Relaxed structures: Ga2AlP2As

In Ga2AlP2As, one P atom in 8 (next to 1 Al and 3 Ga) was replaced by S or Te. All runs used one cell of 24 atoms, in which the atoms and the lattice relaxed.

Ga2AlP2As (P3m1), relaxed in LDA (GPAW):
{"group": "P3m1", "cell": {"a": 3.892, "c": 9.521}, "sites": [["Al", "1b", "1/3", "2/3", 0.3275], ["As", "1c", "2/3", "1/3", 0.4168], ["Ga", "1a", 0, 0, 0.9998], ["Ga", "1c", "2/3", "1/3", 0.6727], ["P", "1a", 0, 0, 0.7525], ["P", "1b", "1/3", "2/3", 0.0807]]}

S substituting for P (next to 1 Al and 3 Ga) in Ga2AlP2As (P3m1), 1 in 8, relaxed in r2SCAN (VASP):
{"group": "P3m1", "cell": {"a": 7.868, "c": 9.522}, "sites": [["Al", "1a", 0, 0, 0.3274], ["Al", "3d", 0.5003, 0.0005, 0.3287], ["As", "1c", "2/3", "1/3", 0.4167], ["As", "3d", 0.1663, 0.3325, 0.4154], ["Ga", "1b", "1/3", "2/3", 0.9977], ["Ga", "1c", "2/3", "1/3", 0.6759], ["Ga", "3d", 0.1666, 0.3332, 0.6747], ["Ga", "3d", 0.3492, 0.1746, 0.998], ["P", "1b", "1/3", "2/3", 0.7503], ["P", "3d", 0.0021, 0.501, 0.0809], ["P", "3d", 0.3322, 0.1661, 0.7525], ["S", "1a", 0, 0, 0.0812]]}

S substituting for P (next to 1 Al and 3 Ga) in Ga2AlP2As (P3m1), 1 in 8, relaxed in PBEsol (VASP):
{"group": "P3m1", "cell": {"a": 7.854, "c": 9.513}, "sites": [["Al", "1a", 0, 0, 0.3264], ["Al", "3d", 0.5003, 0.0005, 0.3284], ["As", "1c", "2/3", "1/3", 0.4179], ["As", "3d", 0.1662, 0.3324, 0.4162], ["Ga", "1b", "1/3", "2/3", 0.997], ["Ga", "1c", "2/3", "1/3", 0.677], ["Ga", "3d", 0.1665, 0.333, 0.6752], ["Ga", "3d", 0.3487, 0.1743, 0.9979], ["P", "1b", "1/3", "2/3", 0.75], ["P", "3d", 0.0025, 0.5013, 0.0804], ["P", "3d", 0.3321, 0.166, 0.7526], ["S", "1a", 0, 0, 0.0796]]}

S substituting for P (next to 1 Al and 3 Ga) in Ga2AlP2As (P3m1), 1 in 8, relaxed in LDA (GPAW):
{"group": "P3m1", "cell": {"a": 7.823, "c": 9.474}, "sites": [["Al", "1a", 0, 0, 0.3268], ["Al", "3d", 0.5004, 0.0009, 0.3291], ["As", "1c", "2/3", "1/3", 0.4175], ["As", "3d", 0.1662, 0.3324, 0.4149], ["Ga", "1b", "1/3", "2/3", 0.9974], ["Ga", "1c", "2/3", "1/3", 0.6762], ["Ga", "3d", 0.1665, 0.333, 0.6735], ["Ga", "3d", 0.3467, 0.1734, 0.999], ["P", "1b", "1/3", "2/3", 0.7495], ["P", "3d", 0.0026, 0.5013, 0.0817], ["P", "3d", 0.3319, 0.166, 0.7525], ["S", "1a", 0, 0, 0.0802]]}

Te substituting for P (next to 1 Al and 3 Ga) in Ga2AlP2As (P3m1), 1 in 8, relaxed in r2SCAN (VASP):
{"group": "P3m1", "cell": {"a": 7.942, "c": 9.62}, "sites": [["Al", "1a", 0, 0, 0.3548], ["Al", "3d", 0.5006, 0.0011, 0.3274], ["As", "1c", "2/3", "1/3", 0.4123], ["As", "3d", 0.1695, 0.339, 0.42], ["Ga", "1b", "1/3", "2/3", 0.9991], ["Ga", "1c", "2/3", "1/3", 0.6683], ["Ga", "3d", 0.1681, 0.3363, 0.6779], ["Ga", "3d", 0.3688, 0.1844, 0.9903], ["P", "1b", "1/3", "2/3", 0.7549], ["P", "3d", 0.0023, 0.5011, 0.0803], ["P", "3d", 0.3364, 0.1682, 0.7478], ["Te", "1a", 0, 0, 0.0794]]}

Te substituting for P (next to 1 Al and 3 Ga) in Ga2AlP2As (P3m1), 1 in 8, relaxed in PBEsol (VASP):
{"group": "P3m1", "cell": {"a": 7.927, "c": 9.611}, "sites": [["Al", "1a", 0, 0, 0.355], ["Al", "3d", 0.5006, 0.0012, 0.3269], ["As", "1c", "2/3", "1/3", 0.413], ["As", "3d", 0.1698, 0.3396, 0.4209], ["Ga", "1b", "1/3", "2/3", 0.999], ["Ga", "1c", "2/3", "1/3", 0.6687], ["Ga", "3d", 0.1682, 0.3364, 0.6784], ["Ga", "3d", 0.3688, 0.1844, 0.9899], ["P", "1b", "1/3", "2/3", 0.7551], ["P", "3d", 0.0027, 0.5013, 0.0797], ["P", "3d", 0.3361, 0.1681, 0.7476], ["Te", "1a", 0, 0, 0.0792]]}

Te substituting for P (next to 1 Al and 3 Ga) in Ga2AlP2As (P3m1), 1 in 8, relaxed in LDA (GPAW):
{"group": "P3m1", "cell": {"a": 7.899, "c": 9.56}, "sites": [["Al", "1a", 0, 0, 0.3546], ["Al", "3d", 0.5006, 0.0011, 0.3279], ["As", "1c", "2/3", "1/3", 0.4123], ["As", "3d", 0.1696, 0.3392, 0.4198], ["Ga", "1b", "1/3", "2/3", 0.9995], ["Ga", "1c", "2/3", "1/3", 0.668], ["Ga", "3d", 0.1681, 0.3362, 0.6772], ["Ga", "3d", 0.367, 0.1835, 0.9908], ["P", "1b", "1/3", "2/3", 0.7544], ["P", "3d", 0.003, 0.5015, 0.0812], ["P", "3d", 0.3359, 0.1679, 0.7471], ["Te", "1a", 0, 0, 0.0791]]}
